Y3AsBi2 (P-3m1)

Y3AsBi2 was derived from Y3PBi2 (P-3m1) by replacing P by As.

How was it computed?
The geometry is from r2SCAN (our DFT code, 500 eV cutoff) under symmetry constraints. Values from the hybrid HSE06 (our DFT code), PBEsol (our DFT code) and the machine-learned potential MACE-MPA-0 follow a separate relaxation.

Computing times, on virtual CPUs of a shared Intel Xeon server
Method | k-points | One run
r2SCAN (our DFT code) | 11×11×4 | 3.3 min on 1 CPU
PBEsol (our DFT code) | 11×11×4 | 85 s on 1 CPU
r2SCAN+SOC (our DFT code) | 11×11×4 | 4 min on 2 CPUs
HSE06 (our DFT code) | 9×9×3 | 2.4 min on 6 CPUs
MACE-MPA-0 | n/a | under 1 s on 1 CPU
One run is the wall time to compute the 6-atom cell from scratch, at fixed geometry with those k-points, plus any analysis of its bands, orbitals and charges, which differs between methods.

HSE06 tends to make a metal's bands too wide and its moments too large, so a GGA is often nearer to measurement. The density of states is a broadened average over interpolated bands, and can be 20% or more from the value at the Fermi level itself.

Where are the atoms?
The crystal is trigonal (P-3m1). Its primitive cell in POSCAR format:
Y3AsBi2
1.0
4.3295 0 0
-2.1647 3.7494 0
0 0 10.759
As Y Bi
1 3 2
Direct
0 0 0.5
0 0 0
0.3333 0.6667 0.3516
0.6667 0.3333 0.6484
0.3333 0.6667 0.8255
0.6667 0.3333 0.1745

What does the calculation predict?
Property | r2SCAN | HSE06 | PBEsol | MACE-MPA-0
Formation energy (eV/atom) | −1.348 | −1.344 | −1.150 | −1.103
Volume per atom (Å³) | 29.11 | 28.88 | 27.96 | 29.30
Bulk modulus (GPa) | n/a | 65 | 67 | 58
Density of states at E_F (states/eV per atom) | 0.14 | 0.12 | 0.19 | n/a
Shear modulus (GPa) | n/a | 41 | 37 | 33
Debye temperature from elasticity (K) | n/a | 255 | 244 | 231
Highest phonon at Γ (cm⁻¹) | 186 | 189 | 183 | 166

It has no band gap in r2SCAN, and the states at the Fermi level are mainly Y d and Bi p. It has none in HSE06 either. RPA@r2SCAN in the program VASP has no result, as it didn't converge within the allowed steps.

What is known of its stability?
At 0 K, r2SCAN finds no imaginary vibration at the zone centre.